Relaxed structures: NbPt3

In NbPt3, one Pt atom in 24 (site 2 of 2) was replaced by Pd or Au. All runs used one cell of 32 atoms, in which the atoms and the lattice relaxed.

NbPt3 (Pmmn), relaxed in HSE06:
{"group": "Pmmn", "origin": 2, "cell": {"a": 4.579, "b": 5.537, "c": 4.88}, "sites": [["Nb", "2a", 0.25, 0.25, 0.8429], ["Pt", "2b", 0.25, 0.75, 0.8419], ["Pt", "4e", 0.25, 0.0001, 0.3351]]}

Pd substituting for Pt (site 2 of 2) in NbPt3 (Pmmn), 1 in 24, relaxed in r2SCAN:
32
Lattice="-4.5902 -5.5661 -4.8962 4.5902 5.5643 -4.8942 4.5902 -5.5643 4.8942" pbc="T T T"
Pt -0.003 -1.394 -8.154
Pt 2.295 -1.391 -6.538
Pt 2.295 1.394 -6.532
Pt 0.003 -2.781 -5.676
Pt -2.295 -5.563 -4.121
Pt 2.295 -5.575 -4.124
Nb -2.295 -2.783 -4.13
Nb 2.295 -2.79 -4.123
Pt 2.295 -0.002 -4.118
Nb 2.295 2.774 -4.111
Pt 0.003 -6.959 -3.26
Pt -0.004 -4.171 -3.254
Pt 4.594 -4.171 -3.254
Pt 0 -1.396 -3.251
Pt 4.59 -1.396 -3.251
Pt 4.598 1.387 -3.253
Pd 6.885 -1.386 -1.653
Pt 2.295 -6.953 -1.64
Pt 2.295 -4.176 -1.639
Pt 2.295 -1.397 -1.64
Pt 2.295 1.391 -1.643
Pt 6.885 1.387 -1.634
Pt -0.003 -8.345 -0.782
Nb 0 -5.562 -0.774
Nb 4.591 -5.562 -0.774
Pt -0.009 -2.772 -0.781
Pt 4.599 -2.772 -0.781
Nb 0.007 0.002 -0.77
Nb 4.583 0.002 -0.77
Pt 2.295 -5.568 0.782
Nb 2.295 -2.786 0.775
Pt 4.583 -4.177 1.641

Pd substituting for Pt (site 2 of 2) in NbPt3 (Pmmn), 1 in 24, relaxed in PBEsol:
32
Lattice="-4.5565 -5.5365 -4.8732 4.5565 5.5342 -4.8706 4.5565 -5.5342 4.8706" pbc="T T T"
Pt -0.003 -1.388 -8.116
Pt 2.278 -1.383 -6.506
Pt 2.278 1.388 -6.502
Pt 0.003 -2.767 -5.654
Pt -2.278 -5.534 -4.097
Pt 2.278 -5.543 -4.099
Nb 2.278 -2.774 -4.099
Pt 2.278 -0.002 -4.094
Nb 2.278 2.76 -4.09
Pt 0.003 -6.922 -3.245
Pt -0.003 -4.151 -3.239
Pt 4.56 -4.151 -3.239
Pt 0 -1.388 -3.236
Pt 4.556 -1.388 -3.236
Pt 4.563 1.379 -3.238
Pt 2.278 -6.917 -1.633
Pt 2.278 -4.154 -1.632
Pt 2.278 -1.388 -1.632
Pd 6.835 -1.378 -1.643
Pt 2.278 1.385 -1.635
Pt 6.835 1.381 -1.627
Pt -0.003 -8.301 -0.783
Nb 0 -5.533 -0.775
Nb 4.557 -5.533 -0.775
Pt -0.007 -2.759 -0.781
Pt 4.563 -2.759 -0.781
Nb 0.005 0.001 -0.772
Nb 4.551 0.001 -0.772
Nb 2.278 -8.302 0.768
Pt 2.278 -5.539 0.784
Nb 2.278 -2.771 0.775
Pt 4.55 -4.155 1.633

Pd substituting for Pt (site 2 of 2) in NbPt3 (Pmmn), 1 in 24, relaxed in HSE06:
32
Lattice="-4.577 -5.5367 -4.8798 4.577 5.5347 -4.8775 4.577 -5.5347 4.8775" pbc="T T T"
Pt -0.005 -1.387 -8.126
Pt 2.289 -1.383 -6.517
Pt 2.289 1.388 -6.51
Pt 0.003 -2.767 -5.652
Pt -2.289 -5.534 -4.112
Pt 2.289 -5.545 -4.114
Nb 2.289 -2.778 -4.117
Pt 2.289 0 -4.109
Nb 2.289 2.757 -4.104
Pt 0.005 -6.921 -3.249
Pt -0.005 -4.151 -3.242
Pt 4.582 -4.151 -3.242
Pt 0.003 -1.388 -3.241
Pt 4.574 -1.388 -3.241
Pt 4.585 1.378 -3.24
Pt 2.289 -6.919 -1.636
Pt 2.289 -4.153 -1.636
Pt 2.289 -1.39 -1.634
Pd 6.866 -1.378 -1.649
Pt 2.289 1.385 -1.638
Pt 6.866 1.382 -1.628
Pt -0.003 -8.301 -0.774
Nb 0 -5.533 -0.765
Nb 4.577 -5.533 -0.765
Pt -0.006 -2.758 -0.772
Pt 4.583 -2.758 -0.772
Nb 0.007 0.002 -0.761
Nb 4.57 0.002 -0.761
Nb 2.289 -8.3 0.756
Pt 2.289 -5.538 0.771
Nb 2.289 -2.771 0.767
Pt 4.569 -4.156 1.637

Au substituting for Pt (site 2 of 2) in NbPt3 (Pmmn), 1 in 24, relaxed in r2SCAN:
32
Lattice="-4.6127 -5.5614 -4.904 4.6127 5.5572 -4.8991 4.6127 -5.5572 4.8991" pbc="T T T"
Pt -0.004 -1.399 -8.161
Pt 2.306 -1.38 -6.548
Pt 2.306 1.389 -6.542
Pt 0.008 -2.78 -5.681
Nb -2.306 -2.797 -4.167
Pt -2.306 -5.557 -4.13
Pt 2.306 -5.566 -4.13
Nb 2.306 -2.789 -4.133
Pt 2.306 0.002 -4.132
Nb 2.306 2.754 -4.094
Pt 0.004 -6.956 -3.262
Pt -0.003 -4.166 -3.256
Pt 4.616 -4.166 -3.256
Pt 0.015 -1.402 -3.264
Pt 4.597 -1.402 -3.264
Pt 4.62 1.38 -3.25
Pt 2.306 -4.177 -1.651
Au 6.919 -1.369 -1.67
Pt 2.306 -6.95 -1.65
Pt 2.306 -1.393 -1.645
Pt 2.306 1.386 -1.65
Pt 6.919 1.404 -1.641
Pt -0.008 -8.337 -0.782
Nb 0 -5.555 -0.776
Nb 4.613 -5.555 -0.776
Pt 0.012 -2.773 -0.761
Pt 4.601 -2.773 -0.761
Nb 0.038 0.016 -0.754
Nb 4.575 0.016 -0.754
Pt 2.306 -5.558 0.753
Nb 2.306 -2.79 0.777
Pt 4.606 -4.177 1.649

Au substituting for Pt (site 2 of 2) in NbPt3 (Pmmn), 1 in 24, relaxed in PBEsol:
32
Lattice="-4.5771 -5.5334 -4.8803 4.5771 5.529 -4.8752 4.5771 -5.529 4.8752" pbc="T T T"
Pt -0.004 -1.391 -8.122
Pt 2.289 -1.375 -6.516
Pt 2.289 1.382 -6.511
Pt 0.006 -2.766 -5.658
Pt -2.289 -5.53 -4.106
Pt 2.289 -5.535 -4.104
Nb -2.289 -2.781 -4.137
Nb 2.289 -2.774 -4.109
Pt 2.289 0.002 -4.108
Nb 2.289 2.744 -4.075
Pt 0.004 -6.92 -3.247
Pt -0.003 -4.147 -3.241
Pt 4.58 -4.147 -3.241
Pt 0.015 -1.395 -3.248
Pt 4.562 -1.395 -3.248
Pt 4.583 1.372 -3.234
Au 6.866 -1.363 -1.658
Pt 2.289 -6.915 -1.641
Pt 2.289 -4.155 -1.643
Pt 2.289 -1.385 -1.637
Pt 2.289 1.382 -1.641
Pt 6.866 1.397 -1.633
Pt -0.006 -8.295 -0.783
Nb 0 -5.528 -0.777
Nb 4.577 -5.528 -0.777
Pt 0.013 -2.761 -0.762
Pt 4.564 -2.761 -0.762
Nb 0.034 0.014 -0.758
Nb 4.543 0.014 -0.758
Pt 2.289 -5.531 0.755
Nb 2.289 -2.775 0.777
Pt 4.571 -4.157 1.641

Au substituting for Pt (site 2 of 2) in NbPt3 (Pmmn), 1 in 24, relaxed in HSE06:
32
Lattice="-4.6006 -5.5322 -4.8876 4.6006 5.5272 -4.8818 4.6006 -5.5272 4.8818" pbc="T T T"
Pt -0.003 -1.392 -8.132
Pt 2.3 -1.373 -6.524
Pt 2.3 1.383 -6.521
Pt 0.009 -2.767 -5.656
Nb -2.3 -2.783 -4.162
Pt -2.3 -5.527 -4.121
Pt 2.3 -5.539 -4.123
Nb 2.3 -2.776 -4.126
Pt 2.3 0.003 -4.123
Nb 2.3 2.737 -4.081
Pt 0.003 -6.919 -3.25
Pt 0.016 -1.395 -3.253
Pt 4.585 -1.395 -3.253
Pt -0.003 -4.146 -3.244
Pt 4.604 -4.146 -3.244
Pt 4.607 1.372 -3.237
Au 6.901 -1.361 -1.67
Pt 2.3 -6.914 -1.646
Pt 2.3 -4.153 -1.647
Pt 2.3 -1.385 -1.641
Pt 2.3 1.378 -1.644
Pt 6.901 1.396 -1.638
Pt -0.009 -8.294 -0.774
Nb 0 -5.525 -0.767
Nb 4.601 -5.525 -0.767
Pt 0.012 -2.757 -0.755
Pt 4.589 -2.757 -0.755
Nb 0.04 0.017 -0.744
Nb 4.561 0.017 -0.744
Pt 2.3 -5.528 0.744
Nb 2.3 -2.777 0.768
Pt 4.594 -4.155 1.645
